Relaxed structures: MgSe

In MgSe, every Mg atom was replaced by Ca or Zn. Each began in the structure of MgSe, and the atoms and the lattice relaxed within its symmetry.

CaSe (P63/mmc), relaxed in PBEsol (VASP):
{"group": "P6_3/mmc", "cell": {"a": 4.968, "c": 5.815}, "sites": [["Ca", "2d", "1/3", "2/3", 0.75], ["Se", "2c", "1/3", "2/3", 0.25]]}

ZnSe (P63mc), relaxed in MS2 (GPAW):
{"group": "P6_3mc", "cell": {"a": 3.99, "c": 6.554}, "sites": [["Se", "2b", "1/3", "2/3", 0.3745], ["Zn", "2b", "1/3", "2/3", 0.0005]]}
